Monoclinic Sn5GeS2Se2Te2 from first principles

This crystal was modelled from Ge3SSeTe (Cm; itself made from GeTe by substitution) by replacing 83.3% of the Ge by Sn in an ordered pattern.

Structure relaxed by PBEsol in a DFT program. Relaxed separately: the hybrid HSE06 and the machine-learned potential MACE-MPA-0.

Computing times, on virtual CPUs of a shared AMD EPYC server
Method | k-points | One run
PBEsol | 6×4×6 | 2 min on 1 CPU
r2SCAN | 6×4×6 | 64 s on 2 CPUs
HSE06 | 4×2×4 | 2.3 min on 2 CPUs
MACE-MPA-0 | n/a | under 1 s on 1 CPU
One run is the wall time to compute the 12-atom cell from scratch, at fixed geometry with those k-points, plus any analysis of its bands, orbitals and charges, which differs between methods. Semilocal runs correct the energies, forces and stresses of HSE06 for a coarse k-mesh, and a single run's time leaves them out.

Spin-orbit coupling is left out of the properties listed below, though the crystal holds Te. The formation energy's elemental references include the S8 molecule. The HSE06 k-mesh is coarse, which can put its gap about 0.1 eV off.

Property | PBEsol | HSE06 | MACE-MPA-0
Band gap (eV) | n/a | 0.37 | n/a
Formation energy (eV/atom) | −0.347 | −0.283 | −0.329
Volume per atom (Å³) | 26.19 | 28.12 | 28.22
Harmonic-mean electron mass (m_e) | n/a | 0.125 | n/a
Harmonic-mean hole mass (m_e) | n/a | 0.11 | n/a

The hybrid PBE0-1/3 in a DFT program has no result, as its relaxation didn't settle in 14 steps.

The polar vibrations of monochalcogenides of Ge, Sn or Pb are sensitive to the pseudopotential, the basis and, with a narrow gap or none, the k-mesh. Under one functional, two programs can differ on them by tens of cm⁻¹, and even on whether the cell is stable, so a difference between methods needn't come from the functional. At 0 K, PBEsol finds it unstable, with imaginary vibration at the zone centre (down to 58i cm⁻¹).

The crystal is monoclinic (Cm). Its primitive cell in fractional coordinates:
a, b, c = 4.191, 7.354, 11.03 Å; α, β, γ = 109.29°, 100.95°, 90°
S 0.4048 0.7029 0.8096
S 0.9119 0.2238 0.8237
Sn 0.984 0.9743 0.9681
Sn 0.4834 0.4807 0.9667
Sn 0.1743 0.4964 0.3485
Sn 0.6738 0.0041 0.3476
Sn 0.337 0.0035 0.674
Ge 0.8347 0.5071 0.6694
Se 0.2584 0.2466 0.5167
Se 0.7582 0.7236 0.5164
Te 0.0805 0.7265 0.161
Te 0.5781 0.2216 0.1563